Relaxed structures: CdHg2Zn2S5

In CdHg2Zn2S5, one Cd atom in 4 was replaced by Al, In or Bi. All runs used one cell of 40 atoms, in which the atoms and the lattice relaxed.

CdHg2Zn2S5 (R3m), relaxed in r2SCAN+SOC (our DFT code):
{"group": "R3m", "cell": {"a": 4.002, "c": 49.949}, "sites": [["Cd", "3a", 0, 0, 0.9964], ["Hg", "3a", 0, 0, 0.4721], ["Hg", "3a", 0, 0, 0.7343], ["S", "3a", 0, 0, 0.0469], ["S", "3a", 0, 0, 0.3102], ["S", "3a", 0, 0, 0.5226], ["S", "3a", 0, 0, 0.7845], ["S", "3a", 0, 0, 0.9163], ["Zn", "3a", 0, 0, 0.2637], ["Zn", "3a", 0, 0, 0.8697]]}

Al substituting for Cd in CdHg2Zn2S5 (R3m), 1 in 4, relaxed in r2SCAN (our DFT code):
{"group": "R3m", "cell": {"a": 7.946, "c": 50.401}, "sites": [["Al", "3a", 0, 0, 0.9936], ["Cd", "9b", 0.0023, 0.5011, 0.9976], ["Hg", "3a", 0, 0, 0.4712], ["Hg", "3a", 0, 0, 0.7382], ["Hg", "9b", 0.0069, 0.5034, 0.7331], ["Hg", "9b", 0.1713, 0.3425, 0.8062], ["S", "3a", 0, 0, 0.0378], ["S", "3a", 0, 0, 0.3101], ["S", "3a", 0, 0, 0.523], ["S", "3a", 0, 0, 0.7869], ["S", "3a", 0, 0, 0.9161], ["S", "9b", 0.0029, 0.5015, 0.783], ["S", "9b", 0.1675, 0.3349, 0.2507], ["S", "9b", 0.1675, 0.335, 0.857], ["S", "9b", 0.1705, 0.341, 0.3799], ["S", "9b", 0.1774, 0.3548, 0.6441], ["Zn", "3a", 0, 0, 0.2639], ["Zn", "3a", 0, 0, 0.8693], ["Zn", "9b", 0.1679, 0.3357, 0.2037], ["Zn", "9b", 0.1683, 0.3367, 0.5969]]}

Al substituting for Cd in CdHg2Zn2S5 (R3m), 1 in 4, relaxed in PBEsol (our DFT code):
{"group": "R3m", "cell": {"a": 7.901, "c": 49.862}, "sites": [["Al", "3a", 0, 0, 0.0059], ["Cd", "9b", 0.168, 0.336, 0.3357], ["Hg", "3a", 0, 0, 0.2623], ["Hg", "3a", 0, 0, 0.5292], ["Hg", "9b", 0.0077, 0.5039, 0.5273], ["Hg", "9b", 0.1695, 0.3389, 0.6002], ["S", "3a", 0, 0, 0.0838], ["S", "3a", 0, 0, 0.2133], ["S", "3a", 0, 0, 0.4775], ["S", "3a", 0, 0, 0.6899], ["S", "3a", 0, 0, 0.9609], ["S", "9b", 0.0016, 0.5008, 0.4765], ["S", "9b", 0.0017, 0.5009, 0.0827], ["S", "9b", 0.007, 0.5035, 0.9532], ["S", "9b", 0.0197, 0.5098, 0.689], ["S", "9b", 0.1682, 0.3364, 0.5502], ["Zn", "3a", 0, 0, 0.1309], ["Zn", "3a", 0, 0, 0.7363], ["Zn", "9b", 0.0026, 0.5013, 0.1299], ["Zn", "9b", 0.0032, 0.5016, 0.7364]]}

Al substituting for Cd in CdHg2Zn2S5 (R3m), 1 in 4, relaxed in r2SCAN+SOC (our DFT code):
{"group": "R3m", "cell": {"a": 7.941, "c": 50.258}, "sites": [["Al", "3a", 0, 0, 0.0062], ["Cd", "9b", 0.1678, 0.3357, 0.3356], ["Hg", "3a", 0, 0, 0.2619], ["Hg", "3a", 0, 0, 0.5291], ["Hg", "9b", 0.0084, 0.5042, 0.5273], ["Hg", "9b", 0.17, 0.3399, 0.6001], ["S", "3a", 0, 0, 0.084], ["S", "3a", 0, 0, 0.2132], ["S", "3a", 0, 0, 0.4773], ["S", "3a", 0, 0, 0.6899], ["S", "3a", 0, 0, 0.9618], ["S", "9b", 0.0016, 0.5008, 0.4765], ["S", "9b", 0.0016, 0.5008, 0.0827], ["S", "9b", 0.0071, 0.5036, 0.9531], ["S", "9b", 0.0215, 0.5108, 0.6891], ["S", "9b", 0.1683, 0.3365, 0.5502], ["Zn", "3a", 0, 0, 0.1309], ["Zn", "3a", 0, 0, 0.7362], ["Zn", "9b", 0.0026, 0.5013, 0.1298], ["Zn", "9b", 0.0034, 0.5017, 0.7364]]}

Al substituting for Cd in CdHg2Zn2S5 (R3m), 1 in 4, relaxed in HSE06 (our DFT code):
{"group": "R3m", "cell": {"a": 8.012, "c": 50.116}, "sites": [["Al", "3a", 0, 0, 0.0053], ["Cd", "9b", 0.1681, 0.3362, 0.3357], ["Hg", "3a", 0, 0, 0.2629], ["Hg", "3a", 0, 0, 0.5299], ["Hg", "9b", 0.006, 0.503, 0.528], ["Hg", "9b", 0.1683, 0.3366, 0.6004], ["S", "3a", 0, 0, 0.0837], ["S", "3a", 0, 0, 0.2136], ["S", "3a", 0, 0, 0.4778], ["S", "3a", 0, 0, 0.6894], ["S", "3a", 0, 0, 0.9605], ["S", "9b", 0.0015, 0.5007, 0.4769], ["S", "9b", 0.002, 0.501, 0.0825], ["S", "9b", 0.0064, 0.5032, 0.9529], ["S", "9b", 0.0232, 0.5116, 0.6882], ["S", "9b", 0.1684, 0.3368, 0.55], ["Zn", "3a", 0, 0, 0.1311], ["Zn", "3a", 0, 0, 0.7362], ["Zn", "9b", 0.0026, 0.5013, 0.1301], ["Zn", "9b", 0.0038, 0.5019, 0.7362]]}

Al substituting for Cd in CdHg2Zn2S5 (R3m), 1 in 4, relaxed in LDA (CP2K):
{"group": "R3m", "cell": {"a": 7.827, "c": 49.595}, "sites": [["Al", "3a", 0, 0, 0.9937], ["Cd", "9b", 0.002, 0.501, 0.9977], ["Hg", "3a", 0, 0, 0.4711], ["Hg", "3a", 0, 0, 0.738], ["Hg", "9b", 0.0085, 0.5042, 0.7332], ["Hg", "9b", 0.171, 0.3421, 0.8062], ["S", "3a", 0, 0, 0.0386], ["S", "3a", 0, 0, 0.3099], ["S", "3a", 0, 0, 0.5227], ["S", "3a", 0, 0, 0.787], ["S", "3a", 0, 0, 0.916], ["S", "9b", 0.0029, 0.5014, 0.7832], ["S", "9b", 0.1674, 0.3349, 0.2505], ["S", "9b", 0.1675, 0.335, 0.8569], ["S", "9b", 0.1701, 0.3403, 0.3804], ["S", "9b", 0.1767, 0.3533, 0.6439], ["Zn", "3a", 0, 0, 0.2635], ["Zn", "3a", 0, 0, 0.8691], ["Zn", "9b", 0.1679, 0.3358, 0.2035], ["Zn", "9b", 0.1682, 0.3364, 0.5967]]}

In substituting for Cd in CdHg2Zn2S5 (R3m), 1 in 4, relaxed in r2SCAN (our DFT code):
{"group": "R3m", "cell": {"a": 7.995, "c": 50.549}, "sites": [["Cd", "9b", 0.0044, 0.5022, 0.9974], ["Hg", "3a", 0, 0, 0.4719], ["Hg", "3a", 0, 0, 0.7361], ["Hg", "9b", 0.1675, 0.3351, 0.068], ["Hg", "9b", 0.1678, 0.3356, 0.806], ["In", "3a", 0, 0, 0.9953], ["S", "3a", 0, 0, 0.0439], ["S", "3a", 0, 0, 0.3096], ["S", "3a", 0, 0, 0.5231], ["S", "3a", 0, 0, 0.7853], ["S", "3a", 0, 0, 0.9163], ["S", "9b", 0.0016, 0.5008, 0.7843], ["S", "9b", 0.1668, 0.3336, 0.8567], ["S", "9b", 0.1668, 0.3336, 0.2498], ["S", "9b", 0.1671, 0.3342, 0.6429], ["S", "9b", 0.1682, 0.3363, 0.3797], ["Zn", "3a", 0, 0, 0.2634], ["Zn", "3a", 0, 0, 0.8696], ["Zn", "9b", 0.1668, 0.3336, 0.5961], ["Zn", "9b", 0.1671, 0.3342, 0.2031]]}

In substituting for Cd in CdHg2Zn2S5 (R3m), 1 in 4, relaxed in PBEsol (our DFT code):
{"group": "R3m", "cell": {"a": 7.951, "c": 49.965}, "sites": [["Cd", "9b", 0.0044, 0.5022, 0.9973], ["Hg", "3a", 0, 0, 0.4719], ["Hg", "3a", 0, 0, 0.7356], ["Hg", "9b", 0.1673, 0.3346, 0.8057], ["Hg", "9b", 0.1679, 0.3358, 0.068], ["In", "3a", 0, 0, 0.9958], ["S", "3a", 0, 0, 0.0452], ["S", "3a", 0, 0, 0.3098], ["S", "3a", 0, 0, 0.5229], ["S", "3a", 0, 0, 0.7851], ["S", "3a", 0, 0, 0.9164], ["S", "9b", 0.0006, 0.5003, 0.3099], ["S", "9b", 0.0011, 0.5006, 0.7844], ["S", "9b", 0.1668, 0.3335, 0.2498], ["S", "9b", 0.1668, 0.3335, 0.8564], ["S", "9b", 0.1678, 0.3356, 0.38], ["Zn", "3a", 0, 0, 0.2632], ["Zn", "3a", 0, 0, 0.8693], ["Zn", "9b", 0.1667, 0.3335, 0.5961], ["Zn", "9b", 0.1669, 0.3339, 0.2029]]}

In substituting for Cd in CdHg2Zn2S5 (R3m), 1 in 4, relaxed in r2SCAN+SOC (our DFT code):
{"group": "R3m", "cell": {"a": 7.988, "c": 50.404}, "sites": [["Cd", "9b", 0.0043, 0.5022, 0.9976], ["Hg", "3a", 0, 0, 0.4718], ["Hg", "3a", 0, 0, 0.7361], ["Hg", "9b", 0.1674, 0.3349, 0.0681], ["Hg", "9b", 0.1677, 0.3354, 0.8058], ["In", "3a", 0, 0, 0.9954], ["S", "3a", 0, 0, 0.0443], ["S", "3a", 0, 0, 0.3097], ["S", "3a", 0, 0, 0.5229], ["S", "3a", 0, 0, 0.7853], ["S", "3a", 0, 0, 0.9162], ["S", "9b", 0.0014, 0.5007, 0.7844], ["S", "9b", 0.1668, 0.3336, 0.2497], ["S", "9b", 0.1668, 0.3336, 0.8564], ["S", "9b", 0.167, 0.3341, 0.643], ["S", "9b", 0.168, 0.3361, 0.3801], ["Zn", "3a", 0, 0, 0.2634], ["Zn", "3a", 0, 0, 0.8693], ["Zn", "9b", 0.1668, 0.3335, 0.596], ["Zn", "9b", 0.1671, 0.3342, 0.2029]]}

In substituting for Cd in CdHg2Zn2S5 (R3m), 1 in 4, relaxed in HSE06 (our DFT code):
{"group": "R3m", "cell": {"a": 8.055, "c": 50.285}, "sites": [["Cd", "9b", 0.1688, 0.3376, 0.3358], ["Hg", "3a", 0, 0, 0.2645], ["Hg", "3a", 0, 0, 0.5288], ["Hg", "9b", 0.0014, 0.5007, 0.5283], ["Hg", "9b", 0.0024, 0.5012, 0.2656], ["In", "3a", 0, 0, 0.0042], ["S", "3a", 0, 0, 0.0835], ["S", "3a", 0, 0, 0.2148], ["S", "3a", 0, 0, 0.4775], ["S", "3a", 0, 0, 0.6896], ["S", "3a", 0, 0, 0.9551], ["S", "9b", 0.0002, 0.5001, 0.4772], ["S", "9b", 0.0003, 0.5001, 0.0834], ["S", "9b", 0.0018, 0.5009, 0.6895], ["S", "9b", 0.0024, 0.5012, 0.9529], ["S", "9b", 0.1673, 0.3346, 0.5489], ["Zn", "3a", 0, 0, 0.1309], ["Zn", "3a", 0, 0, 0.7364], ["Zn", "9b", 0.0002, 0.5001, 0.7371], ["Zn", "9b", 0.0007, 0.5004, 0.1306]]}

In substituting for Cd in CdHg2Zn2S5 (R3m), 1 in 4, relaxed in LDA (CP2K):
{"group": "R3m", "cell": {"a": 7.877, "c": 49.698}, "sites": [["Cd", "9b", 0.0041, 0.5021, 0.9974], ["Hg", "3a", 0, 0, 0.4722], ["Hg", "3a", 0, 0, 0.7358], ["Hg", "9b", 0.1673, 0.3345, 0.0682], ["Hg", "9b", 0.1674, 0.3348, 0.8059], ["In", "3a", 0, 0, 0.9957], ["S", "3a", 0, 0, 0.0453], ["S", "3a", 0, 0, 0.3094], ["S", "3a", 0, 0, 0.523], ["S", "3a", 0, 0, 0.7852], ["S", "3a", 0, 0, 0.9162], ["S", "9b", 0.0009, 0.5004, 0.3095], ["S", "9b", 0.001, 0.5005, 0.7845], ["S", "9b", 0.1667, 0.3334, 0.2496], ["S", "9b", 0.1668, 0.3335, 0.8565], ["S", "9b", 0.1677, 0.3354, 0.3802], ["Zn", "3a", 0, 0, 0.2629], ["Zn", "3a", 0, 0, 0.8693], ["Zn", "9b", 0.1667, 0.3334, 0.5959], ["Zn", "9b", 0.1669, 0.3338, 0.2029]]}

Bi substituting for Cd in CdHg2Zn2S5 (R3m), 1 in 4, relaxed in r2SCAN (our DFT code):
{"group": "R3m", "cell": {"a": 8.011, "c": 50.951}, "sites": [["Bi", "3a", 0, 0, 0.997], ["Cd", "9b", 0.0076, 0.5038, 0.9973], ["Hg", "3a", 0, 0, 0.4735], ["Hg", "3a", 0, 0, 0.7348], ["Hg", "9b", 0.0027, 0.5013, 0.4724], ["Hg", "9b", 0.1723, 0.3445, 0.0697], ["S", "3a", 0, 0, 0.0505], ["S", "3a", 0, 0, 0.3087], ["S", "3a", 0, 0, 0.5237], ["S", "3a", 0, 0, 0.7841], ["S", "3a", 0, 0, 0.9161], ["S", "9b", 0.0005, 0.5003, 0.5231], ["S", "9b", 0.0006, 0.5003, 0.0459], ["S", "9b", 0.001, 0.5005, 0.9157], ["S", "9b", 0.0156, 0.5078, 0.308], ["S", "9b", 0.1677, 0.3353, 0.1188], ["Zn", "3a", 0, 0, 0.2627], ["Zn", "3a", 0, 0, 0.8695], ["Zn", "9b", 0.0013, 0.5007, 0.8694], ["Zn", "9b", 0.002, 0.501, 0.2616]]}

Bi substituting for Cd in CdHg2Zn2S5 (R3m), 1 in 4, relaxed in PBEsol (our DFT code):
{"group": "R3m", "cell": {"a": 7.967, "c": 50.354}, "sites": [["Bi", "3a", 0, 0, 0.0032], ["Cd", "9b", 0.1707, 0.3413, 0.3358], ["Hg", "3a", 0, 0, 0.2652], ["Hg", "3a", 0, 0, 0.5268], ["Hg", "9b", 0.0099, 0.505, 0.2638], ["Hg", "9b", 0.1677, 0.3354, 0.8611], ["S", "3a", 0, 0, 0.0838], ["S", "3a", 0, 0, 0.2156], ["S", "3a", 0, 0, 0.4766], ["S", "3a", 0, 0, 0.6909], ["S", "3a", 0, 0, 0.9493], ["S", "9b", 0.0017, 0.5008, 0.2145], ["S", "9b", 0.1668, 0.3336, 0.2868], ["S", "9b", 0.1669, 0.3339, 0.8105], ["S", "9b", 0.1673, 0.3346, 0.4176], ["S", "9b", 0.176, 0.3521, 0.0251], ["Zn", "3a", 0, 0, 0.1306], ["Zn", "3a", 0, 0, 0.7373], ["Zn", "9b", 0.1672, 0.3345, 0.4642], ["Zn", "9b", 0.1678, 0.3356, 0.0718]]}

Bi substituting for Cd in CdHg2Zn2S5 (R3m), 1 in 4, relaxed in r2SCAN+SOC (our DFT code):
{"group": "R3m", "cell": {"a": 7.998, "c": 50.706}, "sites": [["Bi", "3a", 0, 0, 0.9968], ["Cd", "9b", 0.1671, 0.3341, 0.3377], ["Hg", "3a", 0, 0, 0.2659], ["Hg", "3a", 0, 0, 0.5242], ["Hg", "9b", 0.0009, 0.5005, 0.5289], ["Hg", "9b", 0.0206, 0.5103, 0.2638], ["S", "3a", 0, 0, 0.085], ["S", "3a", 0, 0, 0.2165], ["S", "3a", 0, 0, 0.4754], ["S", "3a", 0, 0, 0.6909], ["S", "3a", 0, 0, 0.9417], ["S", "9b", 0.0001, 0.5001, 0.9544], ["S", "9b", 0.01, 0.505, 0.2142], ["S", "9b", 0.1668, 0.3335, 0.8116], ["S", "9b", 0.1679, 0.3358, 0.418], ["S", "9b", 0.1698, 0.3395, 0.0255], ["Zn", "3a", 0, 0, 0.1312], ["Zn", "3a", 0, 0, 0.7369], ["Zn", "9b", 0.1671, 0.3342, 0.0715], ["Zn", "9b", 0.1692, 0.3383, 0.4641]]}

Bi substituting for Cd in CdHg2Zn2S5 (R3m), 1 in 4, relaxed in HSE06 (our DFT code):
{"group": "R3m", "cell": {"a": 8.07, "c": 50.702}, "sites": [["Bi", "3a", 0, 0, 0.0025], ["Cd", "9b", 0.1701, 0.3402, 0.3358], ["Hg", "3a", 0, 0, 0.2655], ["Hg", "3a", 0, 0, 0.5272], ["Hg", "9b", 0.0099, 0.505, 0.264], ["Hg", "9b", 0.1676, 0.3352, 0.8619], ["S", "3a", 0, 0, 0.0838], ["S", "3a", 0, 0, 0.2157], ["S", "3a", 0, 0, 0.4769], ["S", "3a", 0, 0, 0.6903], ["S", "3a", 0, 0, 0.9488], ["S", "9b", 0.0022, 0.5011, 0.2145], ["S", "9b", 0.1669, 0.3339, 0.8109], ["S", "9b", 0.1669, 0.3339, 0.2866], ["S", "9b", 0.1672, 0.3344, 0.4175], ["S", "9b", 0.1738, 0.3476, 0.0245], ["Zn", "3a", 0, 0, 0.1309], ["Zn", "3a", 0, 0, 0.7369], ["Zn", "9b", 0.1674, 0.3348, 0.4644], ["Zn", "9b", 0.1678, 0.3355, 0.0716]]}

Bi substituting for Cd in CdHg2Zn2S5 (R3m), 1 in 4, relaxed in LDA (CP2K):
{"group": "R3m", "cell": {"a": 7.87, "c": 50.165}, "sites": [["Bi", "3a", 0, 0, 0.002], ["Cd", "9b", 0.003, 0.5015, 0.9962], ["Hg", "3a", 0, 0, 0.4754], ["Hg", "3a", 0, 0, 0.7346], ["Hg", "9b", 0, 0.5, 0.4718], ["Hg", "9b", 0.177, 0.3541, 0.0696], ["S", "3a", 0, 0, 0.0565], ["S", "3a", 0, 0, 0.3086], ["S", "3a", 0, 0, 0.5244], ["S", "3a", 0, 0, 0.7839], ["S", "3a", 0, 0, 0.9151], ["S", "9b", 0.0002, 0.5001, 0.5222], ["S", "9b", 0.0018, 0.5009, 0.9154], ["S", "9b", 0.0062, 0.5031, 0.3076], ["S", "9b", 0.1674, 0.3348, 0.379], ["S", "9b", 0.1706, 0.3413, 0.119], ["Zn", "3a", 0, 0, 0.2626], ["Zn", "3a", 0, 0, 0.8689], ["Zn", "9b", 0.0004, 0.5002, 0.2614], ["Zn", "9b", 0.0038, 0.5019, 0.8693]]}
